Relaxed structures: ZrAl2Sn

A uniaxial stress strained ZrAl2Sn along [100]. Positive strain is tensile. Indices refer to the conventional cell of the ordered crystal (Pmm2). On the hexagonal axes of the simpler crystal in which Zr and Sn aren't told apart, [100] is of the type <11-20>. The atoms and the rest of the lattice relaxed, so that the only stress is the imposed one.

ZrAl2Sn (Pmm2), -2% uniaxial strain along [100], relaxed in PBE (VASP) (doubtful: the differences between the cells may be largely numerical noise or rounding):
{"group": "Pmm2", "cell": {"a": 3.016, "b": 5.095, "c": 5.208}, "sites": [["Al", "1b", 0, 0.5, 0.666], ["Al", "1d", 0.5, 0.5, 0.1785], ["Sn", "1a", 0, 0, 0.9967], ["Zr", "1c", 0.5, 0, 0.4921]]}

ZrAl2Sn (Pmm2), -1% uniaxial strain along [100], relaxed in PBE (VASP) (doubtful: the differences between the cells may be largely numerical noise or rounding):
{"group": "Pmm2", "cell": {"a": 3.046, "b": 5.087, "c": 5.193}, "sites": [["Al", "1b", 0, 0.5, 0.6651], ["Al", "1d", 0.5, 0.5, 0.178], ["Sn", "1a", 0, 0, 0.9976], ["Zr", "1c", 0.5, 0, 0.4926]]}

ZrAl2Sn (Pmm2), +1% uniaxial strain along [100], relaxed in PBE (VASP) (doubtful: the differences between the cells may be largely numerical noise or rounding):
{"group": "Pmm2", "cell": {"a": 3.108, "b": 5.069, "c": 5.16}, "sites": [["Al", "1b", 0, 0.5, 0.6631], ["Al", "1d", 0.5, 0.5, 0.1765], ["Sn", "1a", 0, 0, 0.9998], ["Zr", "1c", 0.5, 0, 0.4939]]}

ZrAl2Sn (Pmm2), +2% uniaxial strain along [100], relaxed in PBE (VASP) (doubtful: the differences between the cells may be largely numerical noise or rounding):
{"group": "Pmm2", "cell": {"a": 3.139, "b": 5.06, "c": 5.143}, "sites": [["Al", "1b", 0, 0.5, 0.6619], ["Al", "1d", 0.5, 0.5, 0.1758], ["Sn", "1a", 0, 0, 0.001], ["Zr", "1c", 0.5, 0, 0.4946]]}

ZrAl2Sn (Pmm2), +2% uniaxial strain along [100], other dimensions held, relaxed in PBE (VASP):
{"group": "Pmm2", "cell": {"a": 3.139, "b": 5.078, "c": 5.177}, "sites": [["Al", "1b", 0, 0.5, 0.6619], ["Al", "1d", 0.5, 0.5, 0.1766], ["Sn", "1a", 0, 0, 0.0006], ["Zr", "1c", 0.5, 0, 0.4943]]}
